Tetragonal Al4GeAs2Se from first principles

This crystal was modelled from Ga4GeSb2Se (I-42m) by replacing Sb by As, then replacing Ga by Al.

The geometry is from HSE06 (our DFT code, 420 eV cutoff) under symmetry constraints. Single-point runs followed with G0W0@HSE06 (VASP). Values from r2SCAN (our DFT code) follow a separate relaxation.

Computing times, on virtual CPUs of a shared Intel Xeon server
Method | k-points | One run
HSE06 (our DFT code) | 3×3×3 | 1.7 min on 1 CPU
r2SCAN (our DFT code) | 6×6×6 | 2.1 min on 1 CPU
r2SCAN+D3(BJ)-ATM+SOC (our DFT code) | 6×6×6 | 1.9 min on 2 CPUs
RS-DDH (our DFT code) | 3×3×3 | 73 s on 1 CPU
G0W0@HSE06 (VASP) | 3×3×3 | not given
evGW0@r2SCAN (VASP) | 3×3×3 | not given
One run is the wall time to compute the 8-atom cell from scratch, at fixed geometry with those k-points, plus any analysis of its bands, orbitals and charges, which differs between methods. One run of RS-DDH (our DFT code) leaves out the run for its permittivity. Semilocal runs correct the energies, forces and stresses of HSE06 (our DFT code) for a coarse k-mesh, and a single run's time leaves them out.

The G0W0@HSE06 k-mesh misses a band edge, which was reached by a step of 0.42 eV along the r2SCAN bands. The HSE06 k-mesh is coarse, which can put its gap about 0.05 eV off.

data_Al4GeAs2Se
_symmetry_space_group_name_H-M 'I-42m'
_symmetry_Int_Tables_number 121
_cell_length_a 5.706
_cell_length_b 5.706
_cell_length_c 11.479
_cell_angle_alpha 90
_cell_angle_beta 90
_cell_angle_gamma 90
loop_
_atom_site_label
_atom_site_fract_x
_atom_site_fract_y
_atom_site_fract_z
Al1 0.2587 0.2587 0.3734
Ge1 0 0 0
Se1 0 0 0.5
As1 0 0.5 0.25

At 0 K, HSE06 finds no imaginary vibration at the zone centre.

Property | Method and value
Band gap (eV) | HSE06 gives 1.85, G0W0@HSE06 gives 2.15, r2SCAN gives 1.57
Formation energy (eV/atom) | HSE06 gives −0.526, r2SCAN gives −0.534
Volume per atom (Å³) | HSE06 gives 23.36, r2SCAN gives 23.28
Harmonic-mean electron mass (m_e) | r2SCAN gives 0.329

In HSE06 the gap is indirect. The self-consistent evGW0@r2SCAN in the program VASP gives a band gap of 2.00 eV. The machine-learned potential MACE-MPA-0+D3(BJ) disagrees on the formation energy, giving −0.339 eV/atom. AK13 in the program VASP disagrees on the harmonic-mean electron mass, giving 0.437 m_e.